Crystal record: Fe2NiAl3 (P-3m1)

This crystal was modelled from FeAl (Pm-3m) by replacing 33.3% of the Fe by Ni in an ordered pattern.

Method
PBEsol: plane-wave DFT (VASP), gave the structure
PET-OMat-S: machine-learned potential, relaxed for itself

Computing times, on virtual CPUs of a shared server
Method | k-points | One run
PBEsol (VASP) | 12×12×8 | 98 s on 1 CPU
r2SCAN (VASP) | 12×12×8 | 5.4 min on 2 CPUs
PET-OMat-S | n/a | under 1 s on 1 CPU
One run is the wall time to compute the 6-atom cell from scratch, at fixed geometry with those k-points, plus any analysis of its bands, orbitals and charges, which differs between methods.

The properties listed below are for a state with no moment on Fe or Ni. The plasma energy is the unscreened one, from the bands' slopes on the Fermi surface, which was sampled on a fine grid of its own, and not on the k-mesh. It is not the plasmon's energy, which is shifted by transitions between bands. Among metals that have been measured, Drude fits to optical data mostly come within 10% of such values for simple and noble metals. They are up to about 40% lower for transition metals and their compounds, and lower still for strongly correlated ones. The mean over directions is a root mean square. The product ρλ of resistivity and mean free path follows from the Fermi surface alone, which was sampled on a fine grid of its own, and not on the k-mesh. It assumes one mean free path λ for all electrons, and gives neither ρ nor λ by itself. The smaller it is, the less resistivity a thin film's or wire's surfaces add. As a guide to real films it is rough: among metals that have been measured, fits to resistivity against thickness match it for some, and are larger for most, at times tenfold. The mean over directions is a harmonic one.

Structure
The crystal is trigonal (P-3m1). Its primitive cell in JSON:
{"lattice_angstrom": [[2.8433, 0.0, 2.8433], [0.0, 2.8433, 2.8433], [-2.836, -2.836, 2.836]], "species": ["Al", "Al", "Al", "Ni", "Fe", "Fe"], "fractional": [[0.0, 0.0, 0.0062], [0.3333, 0.3333, 0.3333], [0.6667, 0.6667, 0.6605], [0.3333, 0.3333, 0.8333], [0.6667, 0.6667, 0.163], [0.0, 0.0, 0.5036]]}

Properties
Formation energy (eV/atom): PBEsol gives −0.492, PET-OMat-S gives −0.460
Volume per atom (Å³): PBEsol gives 11.46, PET-OMat-S gives 11.77
Drude plasma energy (mean over directions), in eV: PBEsol gives 4.04
Resistivity times mean free path, ρλ (mean over directions), in 10⁻¹⁶ Ω m²: PBEsol gives 12.74

It has no band gap in PBEsol, and the states at the Fermi level are mainly Fe d. The force field EAM disagrees on the volume per atom, giving 13.41 Å³.

Stability
At 0 K, PBEsol finds no imaginary vibration at the zone centre. Its PBEsol energy of mixing from FeAl and NiAl in the Pm-3m structure is −23 meV/atom.